Relaxed structures: KAuC2N2

In KAuC2N2, one K atom in 6 (site 1 of 2) was replaced by Na, Sr or Ba. All runs used one cell of 36 atoms, in which the atoms and the lattice relaxed.

KAuC2N2 (R-3), relaxed in PBE (VASP):
{"group": "R-3", "cell": {"a": 7.562, "c": 26.302}, "sites": [["Au", "9d", 0, 0.5, 0.5], ["C", "18f", 0.0052, 0.6001, 0.4302], ["K", "3a", 0, 0, 0], ["K", "6c", 0, 0, 0.3424], ["N", "18f", 0.0075, 0.6572, 0.3886]]}

Na substituting for K (site 1 of 2) in KAuC2N2 (R-3), 1 in 6, relaxed in PBE (VASP):
{"group": "R-3", "cell": {"a": 7.388, "c": 52.806}, "sites": [["Au", "18f", 0.0088, 0.4969, 0.7487], ["C", "18f", 0.0075, 0.4054, 0.784], ["C", "18f", 0.011, 0.5877, 0.7134], ["K", "3b", 0, 0, 0.5], ["K", "6c", 0, 0, 0.1713], ["K", "6c", 0, 0, 0.3276], ["N", "18f", 0.0078, 0.353, 0.805], ["N", "18f", 0.0159, 0.6413, 0.6924], ["Na", "3a", 0, 0, 0]]}

Sr substituting for K (site 1 of 2) in KAuC2N2 (R-3), 1 in 6, spin-polarized, relaxed in PBE (VASP):
{"group": "R-3", "cell": {"a": 7.371, "c": 52.837}, "sites": [["Au", "18f", 0.0068, 0.511, 0.2514], ["C", "18f", 0.0017, 0.4041, 0.7839], ["C", "18f", 0.0035, 0.426, 0.2867], ["K", "3b", 0, 0, 0.5], ["K", "6c", 0, 0, 0.1713], ["K", "6c", 0, 0, 0.324], ["N", "18f", 0.0053, 0.6225, 0.6918], ["N", "18f", 0.0082, 0.3551, 0.8049], ["Sr", "3a", 0, 0, 0]]}

Ba substituting for K (site 1 of 2) in KAuC2N2 (R-3), 1 in 6, spin-polarized, relaxed in PBE (VASP):
{"group": "R-3", "cell": {"a": 7.579, "c": 52.044}, "sites": [["Au", "18f", 0.0134, 0.5032, 0.251], ["Ba", "3a", 0, 0, 0], ["C", "18f", 0.0007, 0.4018, 0.2156], ["C", "18f", 0.0152, 0.5954, 0.2863], ["K", "3b", 0, 0, 0.5], ["K", "6c", 0, 0, 0.1708], ["K", "6c", 0, 0, 0.325], ["N", "18f", 0.0067, 0.6571, 0.8055], ["N", "18f", 0.0122, 0.6434, 0.3079]]}
